Relaxed structures: TiVGe2Si2

Films of TiVGe2Si2 with (110) faces were cut to different thicknesses. Each has the bulk's composition, and bare surfaces. Indices refer to the conventional cell of the ordered crystal (F222). The in-plane lattice was held at the bulk's, and all atoms relaxed.

The (110) surface of TiVGe2Si2 (F222), 4.2 Å film, relaxed in PBE:
12
Lattice="4.8202 0 0 0 8.6002 0 0 0 16.4659" pbc="T T F"
Ge 1.783 6.104 6.725
Si 4.324 4.6 6.968
Ge 1.217 2.623 7.174
Si 3.61 8.166 7.191
Ti 1.179 0.072 7.656
V 3.616 2.086 7.734
V 0.011 6.386 8.732
Ti 2.447 4.372 8.81
Si 0.017 3.866 9.275
Ge 2.409 6.923 9.291
Si 4.122 0.3 9.498
Ge 1.843 1.804 9.741

The (110) surface of TiVGe2Si2 (F222), 6.3 Å film, relaxed in PBE:
18
Lattice="4.8202 0 0 0 8.6002 0 0 0 18.5553" pbc="T T F"
Ge 0.006 6.55 6.316
Si 2.743 4.14 6.394
Ge 1.233 2.523 7.546
Ge 2.19 6.302 7.75
Si 3.634 8.273 7.724
Si 4.635 4.432 7.954
Ti 1.175 0.145 8.252
V 3.62 2.055 8.274
Ti 2.417 4.285 9.278
V 0.007 6.425 9.278
Ti 3.66 0.145 10.303
V 1.215 2.055 10.281
Si 0.2 4.432 10.601
Ge 2.645 6.302 10.805
Si 1.2 8.273 10.831
Ge 3.602 2.523 11.009
Si 2.092 4.14 12.161
Ge 0.009 6.55 12.239

The (110) surface of TiVGe2Si2 (F222), 8.4 Å film, relaxed in PBE:
24
Lattice="4.8202 0 0 0 8.6002 0 0 0 20.6446" pbc="T T F"
Ge 4.602 6.619 6.5
Si 2.147 3.989 6.686
Ti 1.217 0.048 7.217
V 3.599 2.187 7.387
Ge 2.267 6.343 7.749
Si 4.69 4.418 7.8
Ge 1.175 2.214 8.445
Si 3.62 8.528 8.393
V 4.81 6.445 9.325
Ti 2.388 4.317 9.368
Si 1.243 0.014 9.9
Ge 3.64 2.177 9.974
Si 4.801 4.315 10.745
Ge 2.403 6.477 10.671
Ti 3.655 0.017 11.276
V 1.234 2.145 11.319
Ge 0.048 6.514 12.2
Si 2.424 4.228 12.252
Si 1.354 0.118 12.845
Ge 3.777 2.043 12.896
V 2.445 6.487 13.258
Ti 0.007 4.348 13.427
Si 3.896 8.289 13.959
Ge 1.442 2.319 14.144
